Computed properties of MgHfZrZn (P4mm)

This crystal was built from MgHfZrPd (P4mm) by replacing Pd by Zn.

How was it computed?
The DFT code relaxed the cell in r2SCAN, with the DFT code's soft PAW datasets, plane waves to 500 eV, Gaussian smearing of 0.1 eV. A copy was also relaxed with PBEsol.

Computing times, on virtual CPUs of a shared AMD EPYC server
Method | k-points | One run
r2SCAN | 11×11×5 | 45 s on 1 CPU
PBEsol | 11×11×5 | 24 s on 1 CPU
One run is the wall time to compute the 4-atom cell from scratch, at fixed geometry with those k-points, plus any analysis of its bands, orbitals and charges, which differs between methods.

The plasma energy is the unscreened one, from the bands' slopes on the Fermi surface, which was sampled on a fine grid of its own, and not on the k-mesh. It is not the plasmon's energy, which is shifted by transitions between bands. Among metals that have been measured, Drude fits to optical data mostly come within 10% of such values for simple and noble metals. They are up to about 40% lower for transition metals and their compounds, and lower still for strongly correlated ones. The mean over directions is a root mean square. Spin-orbit coupling can matter with Hf: in tests on metals with 5d elements, it lowered the plasma energy by 5% typically and 17% at most. The resistivity is only the part that phonons cause in a perfect, ordered crystal, by the Boltzmann equation with harmonic phonons and no thermal expansion. In tests, half of 74 compounds measured 1.1 to 2 times r2SCAN's value, or 1.2 to 2.1 times PBEsol's, in part from their defects. A quarter measured more, carbides often several times as much, and a few about a third less than was computed. Spin-orbit coupling is left out, and can matter with Hf: in tests with Ta, W, Re, Ir and Pt, leaving it out put the resistivity 4 to 36% low. The mean over directions is the inverse of the mean conductivity, and is near a polycrystal's value.

Where are the atoms?
The crystal is tetragonal (P4mm). Its primitive cell in fractional coordinates:
a, b, c = 3.184, 3.184, 8.031 Å; α, β, γ = 90°, 90°, 90°
Mg 0 0 0.0001
Zr 0.5 0.5 0.699
Zn 0.5 0.5 0.2076
Hf 0 0 0.433

What does the calculation predict?
Formation energy (eV/atom): r2SCAN gives −0.117, PBEsol gives −0.100
Volume per atom (Å³): r2SCAN gives 20.35, PBEsol gives 19.66
Resistivity from phonons at 300 K (mean over directions), in μΩ cm: r2SCAN gives 38.4, PBEsol gives 50.7
Drude plasma energy (mean over directions), in eV: r2SCAN gives 3.99, PBEsol gives 3.85

It has no band gap in r2SCAN, and the states at the Fermi level are mainly Zr d and Hf d.

What is known of its stability?
At 0 K, r2SCAN finds no imaginary vibration in a supercell of 128 atoms.